Relaxed structures: In7Te10

In In7Te10, one In atom in 14 (site 1 of 3) was replaced by Sn or Pb. All runs used one cell of 34 atoms, in which the atoms and the lattice relaxed.

In7Te10 (R32), relaxed in r2SCAN+rVV10:
{"group": "R32", "cell": {"a": 15.0, "c": 19.018}, "sites": [["In", "6c", 0, 0, 0.073], ["In", "18f", 0.0011, 0.58, 0.7488], ["In", "18f", 0.0833, 0.8884, 0.2699], ["Te", "6c", 0, 0, 0.3361], ["Te", "9d", 0, 0.402, 0], ["Te", "9e", 0, 0.8365, 0.5], ["Te", "18f", 0.0297, 0.5641, 0.398], ["Te", "18f", 0.0444, 0.1933, 0.1299]]}

In7Te10 (R32), relaxed in B3LYP:
{"group": "R32", "cell": {"a": 15.89, "c": 19.756}, "sites": [["In", "6c", 0, 0, 0.0731], ["In", "18f", 0.0091, 0.5918, 0.7502], ["In", "18f", 0.0742, 0.8822, 0.2731], ["Te", "6c", 0, 0, 0.3315], ["Te", "9d", 0, 0.4203, 0], ["Te", "9e", 0, 0.8189, 0.5], ["Te", "18f", 0.03, 0.5645, 0.3903], ["Te", "18f", 0.0599, 0.1885, 0.1329]]}

Sn substituting for In (site 1 of 3) in In7Te10 (R32), 1 in 14, relaxed in r2SCAN:
{"group": "R3", "cell": {"a": 15.31, "c": 19.231}, "sites": [["In", "3a", 0, 0, 0.9284], ["In", "9b", 0.0838, 0.8869, 0.2691], ["In", "9b", 0.0845, 0.7482, 0.0821], ["In", "9b", 0.0865, 0.7502, 0.5846], ["In", "9b", 0.1939, 0.1131, 0.7302], ["Sn", "3a", 0, 0, 0.0806], ["Te", "3a", 0, 0, 0.3289], ["Te", "3a", 0, 0, 0.6672], ["Te", "9b", 0.0063, 0.8365, 0.4998], ["Te", "9b", 0.0299, 0.5662, 0.3965], ["Te", "9b", 0.0533, 0.2038, 0.1297], ["Te", "9b", 0.0755, 0.3359, 0.3325], ["Te", "9b", 0.1312, 0.7659, 0.9368], ["Te", "9b", 0.1913, 0.4747, 0.5369]]}

Sn substituting for In (site 1 of 3) in In7Te10 (R32), 1 in 14, relaxed in PBEsol:
{"group": "R3", "cell": {"a": 14.843, "c": 18.937}, "sites": [["In", "3a", 0, 0, 0.9213], ["In", "9b", 0.0029, 0.5791, 0.2527], ["In", "9b", 0.0844, 0.8896, 0.2709], ["In", "9b", 0.0904, 0.7536, 0.0812], ["In", "9b", 0.1954, 0.1097, 0.7307], ["Sn", "3a", 0, 0, 0.0735], ["Te", "3a", 0, 0, 0.3403], ["Te", "3a", 0, 0, 0.662], ["Te", "9b", 0.0018, 0.8435, 0.4994], ["Te", "9b", 0.0296, 0.5646, 0.4017], ["Te", "9b", 0.0412, 0.1961, 0.1305], ["Te", "9b", 0.0644, 0.3357, 0.3305], ["Te", "9b", 0.1319, 0.7694, 0.9326], ["Te", "9b", 0.1782, 0.4707, 0.5374]]}

Sn substituting for In (site 1 of 3) in In7Te10 (R32), 1 in 14, relaxed in r2SCAN+rVV10:
{"group": "R3", "cell": {"a": 15.046, "c": 18.963}, "sites": [["In", "3a", 0, 0, 0.9317], ["In", "9b", 0.0004, 0.5783, 0.2523], ["In", "9b", 0.0888, 0.8897, 0.2665], ["In", "9b", 0.0901, 0.7486, 0.0812], ["In", "9b", 0.1944, 0.1102, 0.7326], ["Sn", "3a", 0, 0, 0.0838], ["Te", "3a", 0, 0, 0.3281], ["Te", "3a", 0, 0, 0.6664], ["Te", "9b", 0.0099, 0.8455, 0.4991], ["Te", "9b", 0.0298, 0.5674, 0.3999], ["Te", "9b", 0.0484, 0.2083, 0.1267], ["Te", "9b", 0.0699, 0.3378, 0.3319], ["Te", "9b", 0.1301, 0.7642, 0.9334], ["Te", "9b", 0.1846, 0.4742, 0.5399]]}

Sn substituting for In (site 1 of 3) in In7Te10 (R32), 1 in 14, relaxed in HSE06:
{"group": "R3", "cell": {"a": 15.382, "c": 19.296}, "sites": [["In", "3a", 0, 0, 0.9257], ["In", "9b", 0.0007, 0.5853, 0.7495], ["In", "9b", 0.0802, 0.8846, 0.2712], ["In", "9b", 0.0861, 0.7473, 0.5838], ["In", "9b", 0.1934, 0.1152, 0.7283], ["Sn", "3a", 0, 0, 0.079], ["Te", "3a", 0, 0, 0.3301], ["Te", "3a", 0, 0, 0.6668], ["Te", "9b", 0.0039, 0.8311, 0.5003], ["Te", "9b", 0.0293, 0.5649, 0.3943], ["Te", "9b", 0.0557, 0.2004, 0.1322], ["Te", "9b", 0.0788, 0.3346, 0.3332], ["Te", "9b", 0.1318, 0.7676, 0.939], ["Te", "9b", 0.1915, 0.053, 0.8677]]}

Pb substituting for In (site 1 of 3) in In7Te10 (R32), 1 in 14, spin-polarized, relaxed in r2SCAN:
{"group": "R3", "cell": {"a": 15.32, "c": 19.299}, "sites": [["In", "3a", 0, 0, 0.923], ["In", "9b", 0.0852, 0.8874, 0.2683], ["In", "9b", 0.0853, 0.7479, 0.0826], ["In", "9b", 0.0859, 0.7495, 0.585], ["In", "9b", 0.1942, 0.1138, 0.73], ["Pb", "3a", 0, 0, 0.0786], ["Te", "3a", 0, 0, 0.327], ["Te", "3a", 0, 0, 0.6679], ["Te", "9b", 0.0076, 0.8373, 0.5003], ["Te", "9b", 0.0292, 0.5662, 0.3965], ["Te", "9b", 0.0539, 0.2088, 0.1303], ["Te", "9b", 0.0751, 0.3349, 0.3345], ["Te", "9b", 0.1313, 0.7651, 0.9374], ["Te", "9b", 0.1904, 0.4734, 0.5362]]}

Pb substituting for In (site 1 of 3) in In7Te10 (R32), 1 in 14, spin-polarized, relaxed in PBEsol:
{"group": "R3", "cell": {"a": 14.89, "c": 18.907}, "sites": [["In", "3a", 0, 0, 0.9273], ["In", "9b", 0.0014, 0.5777, 0.2523], ["In", "9b", 0.0908, 0.8913, 0.2669], ["In", "9b", 0.0921, 0.7497, 0.0816], ["In", "9b", 0.1945, 0.1094, 0.7323], ["Pb", "3a", 0, 0, 0.0829], ["Te", "3a", 0, 0, 0.3312], ["Te", "3a", 0, 0, 0.6634], ["Te", "9b", 0.0123, 0.8502, 0.4981], ["Te", "9b", 0.029, 0.5662, 0.4008], ["Te", "9b", 0.0455, 0.2133, 0.1285], ["Te", "9b", 0.0653, 0.3379, 0.3329], ["Te", "9b", 0.1306, 0.7646, 0.9328], ["Te", "9b", 0.1799, 0.4724, 0.5388]]}

Pb substituting for In (site 1 of 3) in In7Te10 (R32), 1 in 14, spin-polarized, relaxed in r2SCAN+rVV10:
{"group": "R3", "cell": {"a": 15.047, "c": 19.047}, "sites": [["In", "3a", 0, 0, 0.9258], ["In", "9b", 0.0002, 0.5788, 0.2525], ["In", "9b", 0.0893, 0.8899, 0.2662], ["In", "9b", 0.0906, 0.7489, 0.0817], ["In", "9b", 0.1948, 0.1111, 0.7322], ["Pb", "3a", 0, 0, 0.0812], ["Te", "3a", 0, 0, 0.3273], ["Te", "3a", 0, 0, 0.6669], ["Te", "9b", 0.0104, 0.8455, 0.4995], ["Te", "9b", 0.029, 0.567, 0.3996], ["Te", "9b", 0.0487, 0.2125, 0.128], ["Te", "9b", 0.0696, 0.3365, 0.3336], ["Te", "9b", 0.1304, 0.7641, 0.9342], ["Te", "9b", 0.1834, 0.4726, 0.5387]]}

Pb substituting for In (site 1 of 3) in In7Te10 (R32), 1 in 14, spin-polarized, relaxed in HSE06:
{"group": "R3", "cell": {"a": 15.378, "c": 19.335}, "sites": [["In", "3a", 0, 0, 0.9211], ["In", "9b", 0.0831, 0.8861, 0.2696], ["In", "9b", 0.0831, 0.7477, 0.0832], ["In", "9b", 0.0854, 0.7473, 0.5846], ["In", "9b", 0.194, 0.1153, 0.7286], ["Pb", "3a", 0, 0, 0.0774], ["Te", "3a", 0, 0, 0.3272], ["Te", "3a", 0, 0, 0.668], ["Te", "9b", 0.0067, 0.8338, 0.5008], ["Te", "9b", 0.0291, 0.5659, 0.395], ["Te", "9b", 0.0563, 0.2065, 0.1318], ["Te", "9b", 0.0774, 0.3341, 0.335], ["Te", "9b", 0.1315, 0.7656, 0.9391], ["Te", "9b", 0.1927, 0.0532, 0.8679]]}

Pb substituting for In (site 1 of 3) in In7Te10 (R32), 1 in 14, spin-polarized, relaxed in B3LYP:
{"group": "R3", "cell": {"a": 15.972, "c": 20.082}, "sites": [["In", "3a", 0, 0, 0.9171], ["In", "9b", 0.0055, 0.5914, 0.751], ["In", "9b", 0.0756, 0.8815, 0.2733], ["In", "9b", 0.083, 0.7401, 0.5835], ["In", "9b", 0.1928, 0.1191, 0.7261], ["Pb", "3a", 0, 0, 0.0752], ["Te", "3a", 0, 0, 0.3275], ["Te", "3a", 0, 0, 0.6706], ["Te", "9b", 0.0037, 0.8207, 0.5007], ["Te", "9b", 0.0291, 0.5652, 0.3888], ["Te", "9b", 0.0649, 0.1992, 0.1364], ["Te", "9b", 0.0879, 0.3337, 0.3342], ["Te", "9b", 0.1318, 0.7675, 0.9454], ["Te", "9b", 0.1918, 0.063, 0.8639]]}
